Relaxed structures: CaF2

In CaF2, one Ca atom in 8 was replaced by Na, Sc or Ba. All runs used one cell of 24 atoms, in which the atoms and the lattice relaxed.

CaF2 (Pnma), relaxed in r2SCAN+D3(BJ)-ATM:
{"group": "Pnma", "cell": {"a": 5.907, "b": 3.549, "c": 6.953}, "sites": [["Ca", "4c", 0.2489, 0.25, 0.1119], ["F", "4c", 0.0219, 0.75, 0.3347], ["F", "4c", 0.143, 0.75, 0.9266]]}

Na substituting for Ca in CaF2 (Pnma), 1 in 8, spin-polarized, relaxed in r2SCAN:
24
Lattice="-5.9224 3.5437 0.0078 5.9224 3.5437 -0.0078 0.0091 -3.5437 -7.0074" pbc="T T T"
F 0.828 -0.883 -6.492
F 0.828 2.655 -6.492
Ca -1.479 -0.885 -6.225
Ca -1.479 2.657 -6.225
F -3.137 0.886 -5.802
F 2.827 0.886 -5.839
F -0.092 0.886 -4.715
F -0.159 4.43 -4.68
Ca 1.504 -0.877 -4.323
Ca 1.504 2.649 -4.323
F 3.818 2.641 -4.018
F -2.104 2.675 -4.01
F -3.76 0.886 -3.043
F 2.079 0.886 -3.005
Na -1.413 0.886 -2.771
Ca -1.523 4.43 -2.654
F -5.648 2.476 -2.306
F 0.274 2.84 -2.313
F 3.028 2.573 -1.094
F -2.894 2.742 -1.086
Ca 1.419 0.886 -0.801
Ca 1.502 4.43 -0.819
F -0.878 0.886 -0.566
F -0.858 4.43 -0.479

Na substituting for Ca in CaF2 (Pnma), 1 in 8, spin-polarized, relaxed in PBEsol:
24
Lattice="-5.9296 3.5573 0.0466 5.9296 3.5573 -0.0466 0.055 -3.5573 -6.9609" pbc="T T T"
F 0.867 -0.88 -6.435
F 0.867 2.659 -6.435
Ca -1.442 -0.893 -6.189
Ca -1.442 2.671 -6.189
F 2.899 0.889 -5.858
F -3.072 0.889 -5.769
F -0.032 0.889 -4.676
F -0.087 4.447 -4.635
Ca 1.54 -0.893 -4.261
Ca 1.54 2.672 -4.261
F 3.851 2.631 -4.047
F -2.079 2.705 -4
F -3.729 0.889 -2.976
F 2.133 0.889 -2.981
Na -1.416 0.889 -2.769
Ca -1.465 4.447 -2.69
F -5.657 2.507 -2.25
F 0.273 2.829 -2.297
F 2.987 2.598 -1.073
F -2.942 2.738 -1.026
Ca 1.413 0.889 -0.795
Ca 1.483 4.447 -0.832
F -0.877 0.889 -0.549
F -0.881 4.447 -0.494

Na substituting for Ca in CaF2 (Pnma), 1 in 8, spin-polarized, relaxed in r2SCAN+D3(BJ)-ATM:
24
Lattice="-5.9009 3.5281 0.0103 5.9009 3.5281 -0.0103 0.012 -3.5281 -6.9902" pbc="T T T"
F 0.832 -0.88 -6.479
F 0.832 2.644 -6.479
Ca -1.469 -0.879 -6.202
Ca -1.469 2.643 -6.202
F -3.122 0.882 -5.787
F 2.818 0.882 -5.819
F -0.099 0.882 -4.709
F -0.165 4.41 -4.673
Ca 1.498 -0.872 -4.317
Ca 1.498 2.636 -4.317
F 3.805 2.634 -4.003
F -2.095 2.658 -3.993
F -3.747 0.882 -3.036
F 2.071 0.882 -3.003
Na -1.403 0.882 -2.759
Ca -1.519 4.41 -2.64
F -5.626 2.472 -2.296
F 0.275 2.82 -2.306
F 3.022 2.562 -1.098
F -2.878 2.73 -1.088
Ca 1.41 0.882 -0.809
Ca 1.503 4.41 -0.82
F -0.88 0.882 -0.562
F -0.85 4.41 -0.476

Sc substituting for Ca in CaF2 (Pnma), 1 in 8, spin-polarized, relaxed in r2SCAN:
24
Lattice="-5.9287 3.5622 0.0705 5.9287 3.5622 -0.0705 0.0835 -3.5622 -6.9345" pbc="T T T"
F 0.875 -0.905 -6.427
F 0.875 2.686 -6.427
Ca -1.428 -0.888 -6.157
Ca -1.428 2.669 -6.157
F 2.922 0.891 -5.79
F -3.062 0.891 -5.696
F -0.057 0.891 -4.585
F -0.095 4.453 -4.619
Ca 1.594 -0.948 -4.26
Ca 1.594 2.729 -4.26
F 3.914 2.735 -3.99
F -2.015 2.608 -3.919
F 2.179 0.891 -3.046
F -3.722 0.891 -2.846
Sc -1.201 0.891 -2.791
Ca -1.468 4.453 -2.668
F 0.17 -0.918 -2.347
F 0.17 2.699 -2.347
F 3.012 2.582 -1.112
F -2.916 2.761 -1.042
Ca 1.409 0.891 -0.848
Ca 1.509 4.453 -0.78
F -0.992 0.891 -0.611
F -0.839 4.453 -0.49

Sc substituting for Ca in CaF2 (Pnma), 1 in 8, spin-polarized, relaxed in PBEsol:
24
Lattice="-5.9045 3.5589 0.082 5.9045 3.5589 -0.082 0.0968 -3.5589 -6.9192" pbc="T T T"
F 0.87 -0.903 -6.399
F 0.87 2.683 -6.399
Ca -1.423 -0.881 -6.16
Ca -1.423 2.661 -6.16
F 2.938 0.89 -5.786
F -3.031 0.89 -5.678
F -0.034 0.89 -4.561
F -0.059 4.449 -4.585
Ca 1.598 -0.951 -4.241
Ca 1.598 2.73 -4.241
F 3.914 2.737 -3.998
F -1.991 2.601 -3.916
F 2.198 0.89 -3.042
F -3.673 0.89 -2.814
Sc -1.185 0.89 -2.804
Ca -1.435 4.449 -2.687
F 0.169 -0.903 -2.354
F 0.169 2.683 -2.354
F 2.967 2.582 -1.091
F -2.938 2.756 -1.009
Ca 1.392 0.89 -0.85
Ca 1.512 4.449 -0.762
F -1.003 0.89 -0.628
F -0.838 4.449 -0.509

Sc substituting for Ca in CaF2 (Pnma), 1 in 8, spin-polarized, relaxed in r2SCAN+D3(BJ)-ATM:
24
Lattice="-5.9085 3.5478 0.0667 5.9085 3.5478 -0.0667 0.0791 -3.5478 -6.9149" pbc="T T T"
F 0.873 -0.902 -6.413
F 0.873 2.676 -6.413
Ca -1.425 -0.884 -6.134
Ca -1.425 2.658 -6.134
F 2.902 0.887 -5.767
F -3.057 0.887 -5.68
F -0.063 0.887 -4.577
F -0.106 4.435 -4.612
Ca 1.585 -0.943 -4.253
Ca 1.585 2.717 -4.253
F 3.897 2.724 -3.972
F -2.011 2.597 -3.906
F 2.164 0.887 -3.037
F -3.715 0.887 -2.845
Sc -1.202 0.887 -2.775
Ca -1.469 4.435 -2.652
F 0.17 -0.916 -2.336
F 0.17 2.69 -2.336
F 3.013 2.571 -1.118
F -2.895 2.75 -1.051
Ca 1.404 0.887 -0.85
Ca 1.504 4.435 -0.782
F -0.988 0.887 -0.603
F -0.834 4.435 -0.482

Ba substituting for Ca in CaF2 (Pnma), 1 in 8, relaxed in r2SCAN:
24
Lattice="-6.0503 3.6552 -0.017 6.0503 3.6552 0.017 -0.0199 -3.6552 -7.0839" pbc="T T T"
F 0.903 -0.896 -6.541
F 0.903 2.723 -6.541
Ca -1.515 -0.941 -6.317
Ca -1.515 2.768 -6.317
F 2.981 0.914 -6.208
F -3.116 0.914 -5.846
F -0.062 0.914 -4.825
F -0.118 4.569 -4.702
Ca 1.455 -0.938 -4.298
Ca 1.455 2.765 -4.298
F 3.763 2.55 -4.155
F -2.288 2.932 -4.172
F -3.978 0.914 -3.052
F 1.942 0.914 -2.946
Ba -1.502 0.914 -2.723
Ca -1.593 4.569 -2.725
F -5.933 2.506 -2.378
F 0.117 2.977 -2.361
F 3.197 2.625 -1.174
F -2.853 2.858 -1.191
Ca 1.387 4.569 -0.803
Ca 1.635 0.914 -0.629
F -0.895 4.569 -0.451
F -0.659 0.914 -0.369

Ba substituting for Ca in CaF2 (Pnma), 1 in 8, relaxed in PBEsol:
24
Lattice="-6.0326 3.6511 -0.0193 6.0326 3.6511 0.0193 -0.0227 -3.6511 -7.0538" pbc="T T T"
F 0.902 -0.893 -6.501
F 0.902 2.719 -6.501
Ca -1.52 -0.943 -6.308
Ca -1.52 2.769 -6.308
F 2.993 0.913 -6.213
F -3.09 0.913 -5.838
F -0.045 0.913 -4.776
F -0.114 4.564 -4.674
Ca 1.435 -0.936 -4.257
Ca 1.435 2.762 -4.257
F -2.292 2.924 -4.166
F 3.74 2.552 -4.147
F -3.974 0.913 -3.022
F 1.942 0.913 -2.919
Ba -1.509 0.913 -2.717
Ca -1.59 4.564 -2.728
F 0.092 -1.141 -2.364
F 0.092 2.967 -2.364
F 3.193 2.617 -1.172
F -2.84 2.859 -1.192
Ca 1.38 4.564 -0.781
Ca 1.641 0.913 -0.612
F -0.644 0.913 -0.382
F -0.882 4.564 -0.449

Ba substituting for Ca in CaF2 (Pnma), 1 in 8, relaxed in r2SCAN+D3(BJ)-ATM:
24
Lattice="-6.0262 3.6397 -0.0157 6.0262 3.6397 0.0157 -0.0184 -3.6397 -7.068" pbc="T T T"
F 0.899 -0.893 -6.531
F 0.899 2.713 -6.531
Ca -1.507 -0.934 -6.296
Ca -1.507 2.754 -6.296
F 2.957 0.91 -6.169
F -3.108 0.91 -5.83
F -0.071 0.91 -4.826
F -0.119 4.55 -4.694
Ca 1.455 -0.932 -4.299
Ca 1.455 2.752 -4.299
F -2.272 2.919 -4.157
F 3.754 2.541 -4.141
F -3.959 0.91 -3.053
F 1.937 0.91 -2.945
Ba -1.49 0.91 -2.714
Ca -1.582 4.55 -2.715
F -5.898 2.498 -2.366
F 0.128 2.961 -2.35
F 3.18 2.623 -1.17
F -2.847 2.837 -1.186
Ca 1.389 4.55 -0.807
Ca 1.622 0.91 -0.637
F -0.896 4.55 -0.454
F -0.666 0.91 -0.362
